Crystal record: CaCrSnO5 (C2/c)

The starting structure is that of CaTiGeO5 (C2/c), with Ti replaced by Cr, and Ge replaced by Sn.

VASP relaxed the atoms and the lattice in PBE+U, with PBE PAW potentials (O, Ca_pv, Cr_pv, Sn_d), a 520 eV cutoff, Gaussian smearing of 0.05 eV, U = 3.7 eV on Cr d and 4×4×4 k-points along the computed cell's own vectors. r2SCAN was run once at that geometry, with no U, from the same starting spins. Its potential for Cr has the 3p shell in the core. The spins are collinear and spin–orbit coupling is left out, so no moment has an orbital part. An atom's moment is the part within a sphere round it, so the atoms' moments needn't add up to the cell's. In a test, such moments on V to Ni lay typically 0.2 to 0.4 μB from measured ordered moments. In a test, a search of spin orders like the one below ended with antiparallel spins for three in four known antiferromagnets, and with parallel ones for seven in eight ferromagnets.

Computing times, on virtual CPUs of a shared Intel Xeon server
Method | k-points | Work | Runs | Total CPU time
PBE+U (VASP) | 4×4×4 | 1 cell of 16 atoms, relaxed | 4 | 65 min
r2SCAN (VASP) | 4×4×4 | 1 cell of 16 atoms, fixed geometry | 1 | 40 min
A total includes any relaxation, mostly from another method's geometry, and further runs for band edges, spin states, other properties or references, whose cells and meshes can differ.

A machine-learned potential finds that the relaxed structure, once disturbed, distorts and gains about 30 meV per atom or more. The PBE+U formation energy is against the pure elements, each relaxed by the same method but with no U on Cr. It includes the fitted corrections of Wang et al. (2021) that the Materials Project uses: −0.687 eV for each O and −1.999 eV for each Cr. In a test on known compounds, such values lay typically 0.05 eV per atom from measured enthalpies, and over 0.18 in one case of ten. It doesn't show whether the crystal is stable against other compounds.

The crystal is monoclinic, C2/c (No. 15), with a = 7.023 Å, b = 9.270 Å, c = 7.388 Å, β = 115.5°. These and the sites are of the conventional cell, and the computed one has 16 atoms.

Element | Site | Position | Spin moment in PBE+U (μB) | Spin moment in r2SCAN (μB)
O | 4e | 0, 0.4468, 1/4 | −0.15 | −0.20
O | 8f | 0.2974, 0.4649, 0.0896 | −0.04 | −0.02
O | 8f | 0.0930, 0.7072, 0.0757 | −0.01 | 0.00
Ca | 4e | 0, 0.1871, 1/4 | 0.01 | 0.02
Cr | 4b | 0, 1/2, 0 | 2.22 | 2.17
Sn | 4e | 0, 0.1834, 3/4 | 0.01 | 0.02

Net spin moment of the 16-atom cell: PBE+U gives 4.00 μB, r2SCAN gives 3.99 μB
Formation energy: PBE+U gives −2.311 eV/atom
Volume: PBE+U gives 13.56 Å³ per atom

In PBE+U the state given has parallel spins, and a gap at the computed k-points. Its spins started with sizes of 4 μB on Cr. The crystal was first relaxed from a start with parallel spins, and one other pattern of signs was then tried at that geometry. The first state is the one given. The other had antiparallel spins that cancel, and lay 21 meV per atom of Cr above it. An order that wasn't tried may lie lower. The relaxation kept the symmetry of the atoms and their starting spins. Any distortions of under 0.02 Å were then averaged out.